Relaxed structures: MgHg3S3Se

Biaxial strain was applied to MgHg3S3Se in the (001) plane. Positive strain is tensile. Indices refer to the conventional cell of the ordered crystal (Pm). The atoms and the rest of the lattice relaxed, so that the only stress is the imposed one.

MgHg3S3Se (Pm), -2% biaxial strain in the (001) plane, relaxed in PBE (VASP):
{"group": "Pm", "cell": {"a": 6.793, "b": 4.162, "c": 7.468, "beta": 90.05}, "sites": [["Hg", "1a", 0.9962, 0, 0.6712], ["Hg", "1b", 0.499, 0.5, 0.8328], ["Hg", "1b", 0.9919, 0.5, 0.1633], ["Mg", "1a", 0.5228, 0, 0.3304], ["S", "1a", 0.6169, 0, 0.6535], ["S", "1b", 0.1189, 0.5, 0.8399], ["S", "1b", 0.6129, 0.5, 0.169], ["Se", "1a", 0.1414, 0, 0.3398]]}

MgHg3S3Se (Pm), -1% biaxial strain in the (001) plane, relaxed in PBE (VASP):
{"group": "Pm", "cell": {"a": 6.862, "b": 4.205, "c": 7.387, "beta": 90.03}, "sites": [["Hg", "1a", 0.9954, 0, 0.6709], ["Hg", "1b", 0.4972, 0.5, 0.8328], ["Hg", "1b", 0.9905, 0.5, 0.1636], ["Mg", "1a", 0.5218, 0, 0.3311], ["S", "1a", 0.6184, 0, 0.6567], ["S", "1b", 0.1198, 0.5, 0.8366], ["S", "1b", 0.6145, 0.5, 0.1722], ["Se", "1a", 0.1423, 0, 0.3362]]}

MgHg3S3Se (Pm), +1% biaxial strain in the (001) plane, relaxed in PBE (VASP):
{"group": "Pm", "cell": {"a": 7.001, "b": 4.289, "c": 7.229, "beta": 90.04}, "sites": [["Hg", "1a", 0.9938, 0, 0.3302], ["Hg", "1b", 0.494, 0.5, 0.1667], ["Hg", "1b", 0.9877, 0.5, 0.8363], ["Mg", "1a", 0.5201, 0, 0.6672], ["S", "1a", 0.6212, 0, 0.3366], ["S", "1b", 0.1217, 0.5, 0.1702], ["S", "1b", 0.6174, 0.5, 0.8212], ["Se", "1a", 0.144, 0, 0.6715]]}

MgHg3S3Se (Pm), +2% biaxial strain in the (001) plane, relaxed in PBE (VASP):
{"group": "Pm", "cell": {"a": 7.07, "b": 4.332, "c": 7.152, "beta": 90.02}, "sites": [["Hg", "1a", 0.9928, 0, 0.3304], ["Hg", "1b", 0.4926, 0.5, 0.1667], ["Hg", "1b", 0.9867, 0.5, 0.836], ["Mg", "1a", 0.5195, 0, 0.6668], ["S", "1a", 0.6223, 0, 0.3336], ["S", "1b", 0.1225, 0.5, 0.1734], ["S", "1b", 0.6189, 0.5, 0.8183], ["Se", "1a", 0.1448, 0, 0.6749]]}

MgHg3S3Se (Pm), +2% biaxial strain in the (001) plane, other dimensions held, relaxed in PBE (VASP):
{"group": "Pm", "cell": {"a": 7.07, "b": 4.332, "c": 7.308, "beta": 90.01}, "sites": [["Hg", "1a", 0.9941, 0, 0.3299], ["Hg", "1b", 0.4946, 0.5, 0.1667], ["Hg", "1b", 0.9888, 0.5, 0.8368], ["Mg", "1a", 0.5195, 0, 0.6672], ["S", "1a", 0.6212, 0, 0.337], ["S", "1b", 0.1216, 0.5, 0.1699], ["S", "1b", 0.6179, 0.5, 0.8216], ["Se", "1a", 0.1423, 0, 0.6708]]}
